Relaxed structures: CaGe2O5

In CaGe2O5, one O atom in 20 (site 1 of 5) was replaced by H, As or Br. All runs used one cell of 32 atoms, in which the atoms and the lattice relaxed.

H substituting for O (site 1 of 5) in CaGe2O5 (P-1), 1 in 20, spin-polarized, relaxed in r2SCAN:
32
Lattice="3.8531 5.3505 -0.0267 3.0618 -3.0131 -6.3279 -3.9949 2.3222 -6.3402" pbc="T T T"
Ge -0.928 -0.692 -12.638
O 3.053 3.719 -11.119
O 1.466 1.79 -10.057
Ge 2.193 3.481 -9.529
O -0.966 -0.167 -8.964
O -1.519 2.639 -8.938
O 3.865 2.671 -8.945
Ge -1.387 1.198 -7.95
Ge 4.074 1.221 -7.978
O 1.325 3.261 -7.933
Ca 1.029 -0.779 -7.797
Ca -0.538 4.589 -7.835
O 2.604 0.885 -7.066
O 0.976 6.279 -7.077
O -0.099 1.179 -6.74
O 5.34 1.249 -6.742
Ge 1.492 2.35 -6.392
O 3.087 3.454 -5.979
O -2.437 3.442 -5.915
O 1.969 -1.581 -5.557
O 0.327 3.77 -5.644
Ca 3.512 0.061 -4.876
H 1.499 1.614 -4.934
Ca 1.869 5.423 -4.88
Ge -1.128 3.433 -4.723
Ge 4.329 3.423 -4.728
O 4.482 1.952 -3.786
O -1.02 1.997 -3.739
O 3.819 4.724 -3.685
Ge 0.7 1.119 -3.096
O 1.494 2.895 -2.671
O -0.153 0.932 -1.524

H substituting for O (site 1 of 5) in CaGe2O5 (P-1), 1 in 20, spin-polarized, relaxed in PBEsol:
32
Lattice="3.8374 5.3407 -0.0115 3.0477 -3.0245 -6.3101 -4.0221 2.3312 -6.3445" pbc="T T T"
Ge -0.967 -0.694 -12.639
O 3.025 3.694 -11.104
O 1.392 1.781 -10.023
Ge 2.154 3.475 -9.508
O -0.956 -0.166 -8.975
O -1.562 2.645 -8.971
O 3.836 2.657 -8.932
Ge -1.421 1.199 -7.965
Ge 4.041 1.202 -7.957
O 1.275 3.27 -7.91
Ca 0.998 -0.795 -7.775
Ca -0.595 4.564 -7.8
O 0.907 6.258 -7.093
O 2.566 0.85 -7.034
O -0.159 1.166 -6.707
O 5.296 1.221 -6.691
Ge 1.452 2.339 -6.364
O 3.07 3.444 -5.962
O -2.438 3.456 -5.949
O 0.315 3.795 -5.613
O 1.979 -1.573 -5.545
Ca 3.526 0.059 -4.882
Ca 1.857 5.433 -4.892
H 1.395 1.535 -4.782
Ge -1.156 3.439 -4.711
Ge 4.313 3.42 -4.699
O 4.455 1.947 -3.746
O -1.029 1.994 -3.726
O 3.79 4.757 -3.69
Ge 0.704 1.133 -3.12
O 1.508 2.886 -2.676
O -0.167 0.948 -1.536

As substituting for O (site 1 of 5) in CaGe2O5 (P-1), 1 in 20, spin-polarized, relaxed in r2SCAN:
32
Lattice="4.0622 5.3237 -0.1483 3.2468 -2.8839 -6.3547 -4.1392 2.3937 -6.3928" pbc="T T T"
Ge 3.175 4.78 -12.824
O 3.32 3.816 -11.279
O 0.784 4.487 -10.306
O 1.595 1.933 -10.181
Ge 2.405 3.599 -9.709
O 4.055 2.686 -9.147
O -0.918 -0.085 -8.985
O -1.666 2.703 -8.976
O 1.439 3.45 -8.103
Ca 1.167 -0.693 -7.958
Ge -1.5 1.244 -8.018
Ca -0.578 4.755 -8.016
Ge 4.211 1.562 -7.771
O 1.115 6.269 -7.219
O 2.612 1.028 -7.147
O -0.107 1.264 -6.903
O 5.712 1.303 -6.794
Ge 1.323 2.384 -6.712
O 3.944 3.289 -6.567
O -2.583 3.398 -5.955
O 0.089 3.902 -5.936
O 2.317 -1.485 -5.512
Ge 4.778 3.48 -5.022
Ca 1.918 5.446 -4.973
Ca 3.807 0.096 -4.881
Ge -1.202 3.456 -4.852
As 2.08 2.468 -4.521
O 0.11 -0.401 -4.051
O -1.026 2.028 -3.821
Ge 0.69 1.148 -3.06
O 1.302 2.825 -2.211
O -0.268 0.687 -1.618

As substituting for O (site 1 of 5) in CaGe2O5 (P-1), 1 in 20, spin-polarized, relaxed in PBEsol:
32
Lattice="4.0074 5.3259 -0.1238 3.1891 -2.9027 -6.316 -4.1815 2.4392 -6.4266" pbc="T T T"
Ge 3.022 4.811 -12.796
O 3.201 3.832 -11.254
O 0.656 4.509 -10.253
O 1.452 1.941 -10.14
Ge 2.293 3.618 -9.674
O 3.952 2.717 -9.131
O -0.948 -0.062 -8.987
O -1.733 2.736 -9.02
O 1.335 3.48 -8.066
Ge -1.56 1.278 -8.042
Ca -0.69 4.753 -7.968
Ca 1.095 -0.665 -7.949
Ge 4.125 1.593 -7.741
O 0.972 6.301 -7.245
O 2.53 1.015 -7.114
O -0.207 1.282 -6.858
O 5.587 1.279 -6.693
Ge 1.244 2.405 -6.663
O 3.851 3.29 -6.553
O -2.601 3.454 -6.032
O 0.052 3.95 -5.91
O 2.281 -1.496 -5.453
Ge 4.671 3.439 -4.973
Ca 1.829 5.473 -4.998
Ca 3.768 0.103 -4.873
Ge -1.262 3.478 -4.849
As 2.051 2.493 -4.46
O 4.033 4.903 -4.184
O -1.092 2.032 -3.835
Ge 0.644 1.1 -3.096
O 1.317 2.901 -2.292
O -0.304 0.723 -1.617

Br substituting for O (site 1 of 5) in CaGe2O5 (P-1), 1 in 20, relaxed in r2SCAN:
32
Lattice="3.9537 5.3294 -0.2438 3.3298 -2.8808 -6.7625 -3.8614 2.4 -6.6321" pbc="T T T"
Ge 3.418 4.771 -13.494
O 3.499 3.811 -11.938
O 1.966 1.908 -10.834
Ge 2.575 3.668 -10.34
O 4.229 2.892 -9.604
O -0.799 0.047 -9.442
O -1.533 2.925 -9.003
Ca -0.233 4.927 -8.884
O 1.548 3.491 -8.767
Ge 4.32 1.439 -8.625
Ge -1.303 1.33 -8.332
Ca 1.168 -0.631 -8.075
O 2.843 1.111 -7.745
O 1.221 6.277 -7.575
O 5.655 1.337 -7.429
O 0.158 1.39 -7.36
Ge 1.597 2.599 -7.221
O 3.56 3.888 -6.496
O -2.247 3.262 -6.106
O 0.499 3.786 -6.044
O 2.341 -1.507 -5.86
Ca 4.23 0.112 -5.819
Ca 2.035 5.37 -5.272
Ge 4.756 3.624 -5.238
Br 1.941 1.34 -5.044
Ge -0.867 3.356 -4.995
O 4.825 2.025 -4.454
O -0.818 1.89 -3.97
O 4.12 4.621 -3.858
Ge 0.642 1.103 -2.964
O 1.362 2.898 -2.809
O -0.242 0.94 -1.436

Br substituting for O (site 1 of 5) in CaGe2O5 (P-1), 1 in 20, relaxed in PBEsol:
32
Lattice="3.9134 5.3386 -0.2585 3.3262 -2.8895 -6.7576 -3.8382 2.4345 -6.6296" pbc="T T T"
Ge 3.386 4.804 -13.508
O 3.489 3.856 -11.935
O 1.96 1.937 -10.83
Ge 2.568 3.704 -10.324
O 4.241 2.929 -9.612
O -0.75 0.082 -9.436
O -1.503 2.963 -9.027
Ca -0.229 4.95 -8.871
O 1.555 3.533 -8.725
Ge 4.327 1.453 -8.648
Ge -1.262 1.373 -8.315
Ca 1.195 -0.579 -8.112
O 2.845 1.151 -7.732
O 1.207 6.313 -7.581
O 5.641 1.295 -7.423
O 0.197 1.414 -7.325
Ge 1.679 2.656 -7.169
O 3.391 3.78 -6.525
O -2.232 3.33 -6.137
O 0.554 3.808 -6.039
O 2.265 -1.51 -5.896
Ca 4.218 0.104 -5.817
Ge 4.653 3.589 -5.256
Ca 2.004 5.431 -5.261
Br 1.911 1.297 -5.072
Ge -0.85 3.39 -5.003
O 4.76 2 -4.431
O -0.842 1.923 -3.968
O 4.01 4.623 -3.904
Ge 0.63 1.107 -2.973
O 1.368 2.92 -2.856
O -0.264 0.957 -1.44
